Relaxed structures: Zn2NCl

Biaxial strain was applied to Zn2NCl in the (0001) plane. Positive strain is tensile. Indices refer to the conventional cell of the ordered crystal (P3m1). The atoms and the rest of the lattice relaxed, so that the only stress is the imposed one.

Zn2NCl (P3m1), relaxed in PBE+D3(BJ) (VASP):
{"group": "P3m1", "cell": {"a": 3.444, "c": 6.463}, "sites": [["Cl", "1c", "2/3", "1/3", 0.3692], ["N", "1a", 0, 0, 0.8806], ["Zn", "1a", 0, 0, 0.589], ["Zn", "1c", "2/3", "1/3", 0.9219]]}

Zn2NCl (P3m1), -1% biaxial strain in the (0001) plane, relaxed in PBE+D3(BJ) (VASP):
{"group": "P3m1", "cell": {"a": 3.409, "c": 6.495}, "sites": [["Cl", "1c", "2/3", "1/3", 0.3684], ["N", "1a", 0, 0, 0.8796], ["Zn", "1a", 0, 0, 0.5897], ["Zn", "1c", "2/3", "1/3", 0.9228]]}

Zn2NCl (P3m1), +1% biaxial strain in the (0001) plane, relaxed in PBE+D3(BJ) (VASP):
{"group": "P3m1", "cell": {"a": 3.478, "c": 6.43}, "sites": [["Cl", "1c", "2/3", "1/3", 0.3698], ["N", "1a", 0, 0, 0.8814], ["Zn", "1a", 0, 0, 0.5883], ["Zn", "1c", "2/3", "1/3", 0.9211]]}

Zn2NCl (P3m1), +2% biaxial strain in the (0001) plane, relaxed in PBE+D3(BJ) (VASP):
{"group": "P3m1", "cell": {"a": 3.513, "c": 6.398}, "sites": [["Cl", "1c", "2/3", "1/3", 0.3703], ["N", "1a", 0, 0, 0.8823], ["Zn", "1a", 0, 0, 0.5876], ["Zn", "1c", "2/3", "1/3", 0.9205]]}

Zn2NCl (P3m1), +2% biaxial strain in the (0001) plane, other dimensions held, relaxed in PBE+D3(BJ) (VASP):
{"group": "P3m1", "cell": {"a": 3.513, "c": 6.462}, "sites": [["Cl", "1c", "2/3", "1/3", 0.3729], ["N", "1a", 0, 0, 0.8807], ["Zn", "1a", 0, 0, 0.5885], ["Zn", "1c", "2/3", "1/3", 0.9185]]}
